Relaxed structures: LaZrPd2Sb2

The outermost plane of La on both faces of a (11-20) film of LaZrPd2Sb2 was replaced by Ce, Gd or Lu. The film has 24 atoms in its cell. They relaxed, at the in-plane lattice that an earlier step gave it.

A (11-20) film of LaZrPd2Sb2, about 9 Å thick (on the ordered crystal's own axes), relaxed in PBEsol:
24
Lattice="7.2876 0 0 0 7.894 0 0 0 19.8373" pbc="T T F"
Sb 2.048 1.526 6.274
Sb 5.24 6.368 6.274
La 0 3.947 6.474
Pd 4.649 1.082 6.838
Pd 2.639 6.812 6.838
Zr 3.644 3.947 7.018
La 0 0 8.406
Pd 1.959 2.545 8.812
Sb 5.58 2.67 8.769
Sb 1.708 5.224 8.769
Pd 5.329 5.349 8.812
Zr 3.644 0 9.075
Zr 3.644 3.947 10.762
Pd 5.329 1.402 11.025
Pd 1.959 6.492 11.025
Sb 1.708 1.277 11.068
Sb 5.58 6.617 11.068
La 0 3.947 11.431
Zr 3.644 0 12.819
Pd 2.639 2.865 12.999
Pd 4.649 5.029 12.999
La 0 0 13.363
Sb 5.24 2.421 13.563
Sb 2.048 5.473 13.563

A (11-20) film of LaZrPd2Sb2, about 9 Å thick (on the ordered crystal's own axes), relaxed in r2SCAN:
24
Lattice="7.2876 0 0 0 7.894 0 0 0 19.8373" pbc="T T F"
Sb 2.051 1.534 6.174
Sb 5.236 6.36 6.174
La 0 3.947 6.411
Pd 4.669 1.073 6.799
Pd 2.618 6.821 6.799
Zr 3.644 3.947 6.939
La 0 0 8.366
Sb 5.557 2.697 8.743
Sb 1.731 5.197 8.743
Pd 2.032 2.484 8.795
Pd 5.255 5.41 8.795
Zr 3.644 0 9.039
Zr 3.644 3.947 10.798
Pd 5.255 1.463 11.042
Pd 2.032 6.431 11.042
Sb 1.731 1.25 11.095
Sb 5.557 6.644 11.095
La 0 3.947 11.472
Zr 3.644 0 12.898
Pd 2.618 2.874 13.038
Pd 4.669 5.02 13.038
La 0 0 13.426
Sb 5.236 2.413 13.663
Sb 2.051 5.481 13.663

A (11-20) film of LaZrPd2Sb2, about 9 Å thick (on the ordered crystal's own axes), with Ce for the outermost La, spin-polarized, relaxed in PBEsol:
24
Lattice="7.2876 0 0 0 7.894 0 0 0 20.2895" pbc="T T F"
Sb 2.015 1.534 6.497
Sb 5.273 6.36 6.497
Ce 0 3.947 6.787
Pd 4.64 1.083 7.042
Pd 2.648 6.812 7.042
Zr 3.644 3.947 7.199
La 0 0 8.656
Pd 2.006 2.543 9.036
Sb 5.553 2.667 8.995
Sb 1.735 5.227 8.995
Pd 5.282 5.351 9.036
Zr 3.644 0 9.272
Zr 3.644 3.947 11.018
Sb 1.735 1.28 11.295
Pd 5.282 1.404 11.254
Pd 2.006 6.49 11.254
Sb 5.553 6.614 11.295
La 0 3.947 11.634
Zr 3.644 0 13.091
Pd 2.648 2.865 13.248
Pd 4.64 5.03 13.248
Ce 0 0 13.503
Sb 5.273 2.413 13.792
Sb 2.015 5.481 13.792

A (11-20) film of LaZrPd2Sb2, about 9 Å thick (on the ordered crystal's own axes), with Ce for the outermost La, spin-polarized, relaxed in r2SCAN (doubtful):
24
Lattice="7.2876 0 0 0 7.894 0 0 0 20.2895" pbc="T T F"
Sb 2.03 1.529 6.397
Sb 5.258 6.365 6.397
Ce 0 3.947 6.681
Pd 4.65 1.094 7.018
Pd 2.638 6.8 7.018
Zr 3.644 3.947 7.163
La 0 0 8.587
Pd 1.973 2.525 8.983
Sb 5.544 2.669 9.005
Sb 1.744 5.225 9.005
Pd 5.315 5.369 8.983
Zr 3.644 0 9.246
Zr 3.644 3.947 11.043
Sb 1.744 1.278 11.285
Pd 5.315 1.422 11.307
Pd 1.973 6.472 11.307
Sb 5.544 6.616 11.285
La 0 3.947 11.703
Zr 3.644 0 13.126
Pd 2.638 2.853 13.271
Pd 4.65 5.041 13.271
Ce 0 0 13.609
Sb 5.258 2.418 13.893
Sb 2.03 5.476 13.893

A (11-20) film of LaZrPd2Sb2, about 9 Å thick (on the ordered crystal's own axes), with Gd for the outermost La, spin-polarized, relaxed in PBEsol:
24
Lattice="7.2876 0 0 0 7.894 0 0 0 20.2895" pbc="T T F"
Sb 2.018 1.589 6.476
Sb 5.269 6.305 6.476
Gd 0 3.947 6.866
Pd 4.619 1.056 7.065
Pd 2.669 6.838 7.065
Zr 3.644 3.947 7.286
La 0 0 8.57
Pd 1.866 2.574 9.016
Sb 5.57 2.636 9.012
Sb 1.718 5.258 9.012
Pd 5.421 5.321 9.016
Zr 3.644 0 9.323
Zr 3.644 3.947 10.967
Sb 1.718 1.311 11.278
Pd 5.421 1.373 11.273
Pd 1.866 6.521 11.273
Sb 5.57 6.583 11.278
La 0 3.947 11.72
Zr 3.644 0 13.003
Pd 2.669 2.891 13.224
Pd 4.619 5.003 13.224
Gd 0 0 13.424
Sb 5.269 2.358 13.814
Sb 2.018 5.536 13.814

A (11-20) film of LaZrPd2Sb2, about 9 Å thick (on the ordered crystal's own axes), with Gd for the outermost La, spin-polarized, relaxed in r2SCAN:
24
Lattice="7.2876 0 0 0 7.894 0 0 0 20.2895" pbc="T T F"
Sb 1.992 1.577 6.392
Sb 5.296 6.317 6.392
Gd 0 3.947 6.853
Pd 4.636 1.075 6.998
Pd 2.652 6.819 6.998
Zr 3.644 3.947 7.143
La 0 0 8.57
Pd 1.984 2.534 8.99
Sb 5.517 2.654 9
Sb 1.771 5.24 9
Pd 5.304 5.36 8.99
Zr 3.644 0 9.231
Zr 3.644 3.947 11.059
Sb 1.771 1.293 11.29
Pd 5.304 1.413 11.299
Pd 1.984 6.481 11.299
Sb 5.517 6.601 11.29
La 0 3.947 11.719
Zr 3.644 0 13.146
Pd 2.652 2.872 13.292
Pd 4.636 5.022 13.292
Gd 0 0 13.436
Sb 5.296 2.37 13.898
Sb 1.992 5.524 13.898

A (11-20) film of LaZrPd2Sb2, about 9 Å thick (on the ordered crystal's own axes), with Lu for the outermost La, relaxed in PBEsol:
24
Lattice="7.2876 0 0 0 7.894 0 0 0 20.2895" pbc="T T F"
Sb 1.973 1.642 6.438
Sb 5.315 6.252 6.438
Pd 4.587 1.045 7.039
Pd 2.701 6.849 7.039
Lu 0 3.947 7.07
Zr 3.644 3.947 7.278
La 0 0 8.534
Pd 1.854 2.6 8.984
Sb 5.525 2.596 9.03
Sb 1.763 5.298 9.03
Pd 5.434 5.294 8.984
Zr 3.644 0 9.31
Zr 3.644 3.947 10.979
Pd 5.434 1.347 11.305
Sb 1.763 1.351 11.26
Pd 1.854 6.547 11.305
Sb 5.525 6.543 11.26
La 0 3.947 11.756
Zr 3.644 0 13.012
Lu 0 0 13.22
Pd 2.701 2.902 13.25
Pd 4.587 4.992 13.25
Sb 5.315 2.305 13.852
Sb 1.973 5.589 13.852

A (11-20) film of LaZrPd2Sb2, about 9 Å thick (on the ordered crystal's own axes), with Lu for the outermost La, relaxed in r2SCAN:
24
Lattice="7.2876 0 0 0 7.894 0 0 0 20.2895" pbc="T T F"
Sb 1.954 1.671 6.338
Sb 5.334 6.223 6.338
Pd 4.601 1.032 6.987
Pd 2.687 6.862 6.987
Lu 0 3.947 7.061
Zr 3.644 3.947 7.194
La 0 0 8.487
Pd 1.956 2.539 8.964
Sb 5.501 2.615 9.001
Sb 1.787 5.28 9.001
Pd 5.332 5.355 8.964
Zr 3.644 0 9.268
Zr 3.644 3.947 11.021
Sb 1.787 1.332 11.289
Pd 5.332 1.408 11.325
Pd 1.956 6.486 11.325
Sb 5.501 6.562 11.289
La 0 3.947 11.802
Zr 3.644 0 13.096
Lu 0 0 13.229
Pd 2.687 2.915 13.303
Pd 4.601 4.979 13.303
Sb 5.334 2.276 13.952
Sb 1.954 5.618 13.952
